Crystal record: La3InGe (Fmmm)

La3InGe was modelled from La3InGa (Fmmm) by replacing Ga by Ge.

How was it computed?
r2SCAN: meta-GGA DFT (our DFT code), gave the structure
HSE06: hybrid DFT (our DFT code), at the r2SCAN geometry
PBEsol: plane-wave DFT (our DFT code), relaxed for itself
PET-MAD-S 1.6: machine-learned potential, relaxed for itself

Computing times, on virtual CPUs of a shared AMD EPYC server
Method | k-points | One run
r2SCAN (our DFT code) | 6×6×6 | 1.8 min on 1 CPU
r2SCAN (VASP) | 6×6×6 | not given
PBEsol (our DFT code) | 6×6×6 | 91 s on 1 CPU
OFR2 (VASP) | 6×6×6 | not given
LAK (VASP) | 6×6×6 | not given
HSE06 (our DFT code) | 6×6×6 | 66 s on 12 CPUs
HSE03 (our DFT code) | 6×6×6 | 1.7 min on 12 CPUs
PET-MAD-S 1.6 | n/a | under 1 s on 1 CPU
One run is the wall time to compute the 10-atom cell from scratch, at fixed geometry with those k-points, plus any analysis of its bands, orbitals and charges, which differs between methods.

HSE06 tends to make a metal's bands too wide and its moments too large, so a GGA is often nearer to measurement. The density of states is a broadened average over interpolated bands, and can be 20% or more from the value at the Fermi level itself.

Where are the atoms?
The crystal is orthorhombic (Fmmm). Its primitive cell in extended XYZ format, in Å:
10
Lattice="0 4.8328 8.3396 3.7193 0 8.3396 3.7193 4.8328 0" pbc="T T T"
Ge 1.86 2.416 4.17
Ge 5.579 7.249 12.509
In 1.447 4.833 8.34
In 5.991 4.833 8.34
La 3.719 4.833 3.222
La 3.719 4.833 13.457
La 3.719 6.763 6.688
La 3.719 2.903 9.992
La 3.719 2.903 6.688
La 3.719 6.763 9.992

What does the calculation predict?
Property | r2SCAN | HSE06 | PBEsol | PET-MAD-S 1.6
Formation energy (eV/atom) | −0.699 | n/a | −0.601 | −0.713
Volume per atom (Å³) | 29.98 | n/a | 28.56 | 29.62
Bulk modulus (GPa) | n/a | n/a | n/a | 54
Density of states within 0.4 eV of E_F (states/eV per atom) | 0.79 | 0.65 | 0.87 | n/a

It has no band gap in r2SCAN, and the states at the Fermi level are mainly La d. It has none in HSE06 or HSE03 either.

What is known of its stability?
At 0 K, PBEsol finds almost no stiffness against one strain.